Hexagonal Zr3CoNi2Ga3 from first principles

Zr3CoNi2Ga3 was modelled from Zr3CoNi2Al3 (P-62m) by replacing Al by Ga.

How was it computed?
We optimised the atoms and lattice with plane-wave r2SCAN in our DFT code, keeping the symmetry. For comparison we relaxed it with the hybrid HSE06 (our DFT code), PBEsol (our DFT code) and the machine-learned potential PET-OMat-S.

Computing times, on virtual CPUs of a shared AMD EPYC server
Method | k-points | One run
r2SCAN (our DFT code) | 5×5×8 | 58 s on 1 CPU
r2SCAN (VASP) | 5×5×8 | not given
PBEsol (our DFT code) | 5×5×8 | 30 s on 1 CPU
r2SCAN (our DFT code, second run) | 5×5×8 | 36 s on 1 CPU
HSE06 (our DFT code) | 5×5×8 | 95 s on 4 CPUs
PET-OMat-S | n/a | 1.3 s on 1 CPU
One run is the wall time to compute the 9-atom cell from scratch, at fixed geometry with those k-points, plus any analysis of its bands, orbitals and charges, which differs between methods.

The properties listed below are for a state with no moment on Co or Ni. HSE06 tends to make a metal's bands too wide and its moments too large, so a GGA is often nearer to measurement. The density of states is a broadened average over interpolated bands, and can be 20% or more from the value at the Fermi level itself.

Where are the atoms?
The crystal is hexagonal (P-62m). Its primitive cell in extended XYZ format, in Å:
9
Lattice="6.8354 0 0 -3.4177 5.9197 0 0 0 3.4474" pbc="T T T"
Ga 5.062 0 1.724
Ga 0.887 1.536 1.724
Ga -2.531 4.384 1.724
Co 0 0 0
Ni 0 3.946 1.724
Ni 3.418 1.973 1.724
Zr 2.736 0 0
Zr 2.05 3.55 0
Zr -1.368 2.369 0

What does the calculation predict?
Property | Method and value
Formation energy (eV/atom) | r2SCAN gives −0.623, HSE06 gives −0.595, PBEsol gives −0.659, PET-OMat-S gives −0.619
Volume per atom (Å³) | r2SCAN gives 15.50, HSE06 gives 15.44, PBEsol gives 15.20, PET-OMat-S gives 15.74
Bulk modulus (GPa) | PBEsol gives 157, PET-OMat-S gives 138
Density of states at E_F (states/eV per atom) | r2SCAN gives 0.61, HSE06 gives 0.38, PBEsol gives 0.66
Highest phonon at Γ (cm⁻¹) | PBEsol gives 239, PET-OMat-S gives 241

It has no band gap in r2SCAN. It has none in HSE06 either.

What is known of its stability?
At 0 K, PBEsol finds an imaginary vibration in a supercell of 144 atoms, which may only come from too few k-points.